Computed properties of In2MnFeO6 (R3)

This crystal was modelled from Bi2MnFeO6 (R3; itself made from BiFeO3 by substitution) by replacing Bi by In.

How was it computed?
Structure relaxed by PBE in the program VASP. Relaxed separately: the machine-learned potential PET-OMat-S.

Computing times, on virtual CPUs of a shared server
Method | k-points | One run
PBE (VASP) | 7×7×7 | 1.7 min on 8 CPUs
PET-OMat-S | n/a | under 1 s on 1 CPU
One run is the wall time to compute the 10-atom cell from scratch, at fixed geometry with those k-points, plus any analysis of its bands, orbitals and charges, which differs between methods.

A machine-learned potential finds that this structure, once disturbed, distorts and gains at least 17 meV per atom. The density of states is a broadened average over interpolated bands, and can be 20% or more from the value at the Fermi level itself. PBE often misses the gap of magnetic compounds like this one. The formation energy's elemental references include antiferromagnetic fcc Mn. Bulk In2MnFeO6 was computed with parallel spins. At its relaxed geometry under PBE, one antiparallel start ends about 90 meV per magnetic atom lower, so the moment, gap and stability given are not the ground state's.

Where are the atoms?
The crystal is trigonal (R3). Its primitive cell in POSCAR format:
In2MnFeO6
1.0
2.6544 1.5325 4.6659
-2.6544 1.5325 4.6659
0 -3.0651 4.6659
O Mn Fe In
6 1 1 2
Direct
0.0673 0.8354 0.4501
0.8354 0.4501 0.0673
0.4501 0.0673 0.8354
0.5874 0.9286 0.3514
0.9286 0.3514 0.5874
0.3514 0.5874 0.9286
0.7113 0.7113 0.7113
0.2192 0.2192 0.2192
0.4991 0.4991 0.4991
0.0042 0.0042 0.0042

What does the calculation predict?
Method | Formation energy (eV/atom) | Spin moment per atom (μB) | Volume per atom (Å³) | Density of states at E_F (states/eV per atom)
PBE | −1.448 | 0.70 | 11.39 | 0.57
PET-OMat-S | n/a | n/a | 11.79 | n/a

It has no band gap in PBE, and the states at the Fermi level are mainly Fe d and Mn d.

What is known of its stability?
At 0 K, PET-OMat-S finds it unstable, with imaginary vibration at the zone centre (down to 449i cm⁻¹).